Crystal record: Ag2BiSb (Pma2)

This crystal was built from CuBi (Pmma) by replacing Cu by Ag, then making a 2 + 2 superlattice of Bi and Sb (010) planes.

How was it computed?
r2SCAN: meta-GGA DFT (VASP), gave the structure
PBEsol: plane-wave DFT (VASP), relaxed for itself

Computing times, on virtual CPUs of a shared Intel Xeon server
Method | k-points | One run
r2SCAN (VASP) | 6×4×4 | 3.2 min on 16 CPUs
PBEsol (VASP) | 6×4×4 | 2.8 min on 8 CPUs
One run is the wall time to compute the 16-atom cell from scratch, at fixed geometry with those k-points, plus any analysis of its bands, orbitals and charges, which differs between methods.

In a related crystal, the refractive index at 589 nm still moved on a denser k-mesh. Optical values are for the mean permittivity over polarisations, from direct transitions, broadened by 0.1 eV or more, and lack excitons, local fields and phonons. They have a k-mesh of their own (8×6×6), which can leave them a few per cent off. Free electrons have Gaussian fillings of 0.2 eV here, and an assumed damping of 0.1 eV. In tests on known metals, the reflectance of orange or red light was typically 5 points off, but up to 30 in coloured ones such as copper and gold. In tests on known crystals, the index and extinction at 193 nm were typically 0.1 off, and at times 0.6. The density of states is a broadened average over interpolated bands, and can be 20% or more from the value at the Fermi level itself.

What does the calculation predict?
Property | r2SCAN | PBEsol
Formation energy (eV/atom) | 0.115 | 0.059
Volume per atom (Å³) | 23.96 | 23.06
Reflectance at 589 nm (%) | 73.7 | 70.8
Refractive index at 589 nm | 1.85 | 1.90
Extinction coefficient at 193 nm | 1.88 | 1.90
Density of states within 0.4 eV of E_F (states/eV per atom) | 0.38 | 0.38

It has no band gap in r2SCAN, and the states at the Fermi level are mainly Bi p, Sb p and Ag d.

What is known of its stability?
In r2SCAN it is unstable against its elements.

Where are the atoms?
data_Ag2BiSb
_symmetry_space_group_name_H-M 'Pma2'
_symmetry_Int_Tables_number 28
_cell_length_a 5.868
_cell_length_b 7.679
_cell_length_c 8.509
_cell_angle_alpha 90
_cell_angle_beta 90
_cell_angle_gamma 90
loop_
_atom_site_label
_atom_site_fract_x
_atom_site_fract_y
_atom_site_fract_z
Ag1 0 0 0.9979
Ag2 0 0 0.5029
Ag3 0.75 0.1842 0.7599
Ag4 0.75 0.1814 0.2401
Sb1 0.25 0.5598 0.9972
Bi1 0.25 0.5764 0.5019
Sb2 0.25 0.206 0.7499
Bi2 0.25 0.2259 0.2503